Sn2Bi2STe4 (R3m)

Sn2Bi2STe4 was modelled from Ge2Bi2STe4 (R3m; itself made from Ge2Bi2Te5 by substitution) by replacing Ge by Sn.

We optimised the atoms and lattice with plane-wave r2SCAN+rVV10 in our DFT code, keeping the symmetry. We then ran the hybrid HSE06 (VASP) on the result. For comparison we relaxed it with rVV10 (our DFT code).

Computing times, on virtual CPUs of a shared AMD EPYC server
Method | k-points | One run
r2SCAN+rVV10 (our DFT code) | 6×6×6 | 91 s on 1 CPU
rVV10 (our DFT code) | 6×6×6 | 65 s on 1 CPU
r2SCAN (VASP) | 6×6×6 | not given
mBEEF (VASP) | 6×6×6 | not given
MN15 (VASP) | 4×4×4 | not given
HSE06 (VASP) | 4×4×4 | not given
One run is the wall time to compute the 9-atom cell from scratch, at fixed geometry with those k-points, plus any analysis of its bands, orbitals and charges, which differs between methods.

Spin-orbit coupling is left out of the properties listed below, though the crystal holds Bi and Te. The formation energy's elemental references include the S8 molecule.

{"space_group": "R3m (No. 160, hexagonal axes)", "abc_angstrom": [4.312, 4.312, 54.287], "angles": [90, 90, 120], "sites": [["S", "3a", 0, 0, 0.6023], ["Sn", "3a", 0, 0, 0.9154], ["Sn", "3a", 0, 0, 0.5081], ["Te", "3a", 0, 0, 0.3948], ["Te", "3a", 0, 0, 0.2046], ["Te", "3a", 0, 0, 0.7984], ["Te", "3a", 0, 0, 0.9898], ["Bi", "3a", 0, 0, 0.0983], ["Bi", "3a", 0, 0, 0.6882]]}

Property | r2SCAN+rVV10 | HSE06 | rVV10
Band gap (eV) | 0.50 | 0.59 | 0.39
Formation energy (eV/atom) | −0.280 | n/a | −0.278
Volume per atom (Å³) | 32.38 | n/a | 34.05
Bulk modulus (GPa) | n/a | n/a | 32

In r2SCAN+rVV10 the gap is nearly direct; the valence edge is mainly Te p and Sn s. MN15 typically makes a semiconductor's gap 1.1 eV too wide. The hybrid MN15 in the program VASP disagrees on the band gap, giving 1.58 eV.

At 0 K, r2SCAN+rVV10 finds no imaginary vibration at the zone centre.